Relaxed structures: Zn2SeTe

In Zn2SeTe, a fraction x of the Te atoms was replaced by S. Every composition used one cell of 8 atoms with 2 of these sites, and the atoms and the lattice relaxed.

Zn4Se2TeS (I-42m), relaxed in LDA (our DFT code):
{"group": "I-42m", "cell": {"a": 5.609, "c": 11.183}, "sites": [["S", "2a", 0, 0, 0], ["Se", "4d", 0, 0.5, 0.25], ["Te", "2b", 0, 0, 0.5], ["Zn", "8i", 0.2298, 0.2298, 0.1263]]}

Zn2SeS (P-4m2), relaxed in LDA (CP2K):
{"group": "P-4m2", "cell": {"a": 3.852, "c": 5.449}, "sites": [["S", "1b", 0.5, 0.5, 0], ["Se", "1d", 0, 0, 0.5], ["Zn", "2g", 0, 0.5, 0.2365]]}
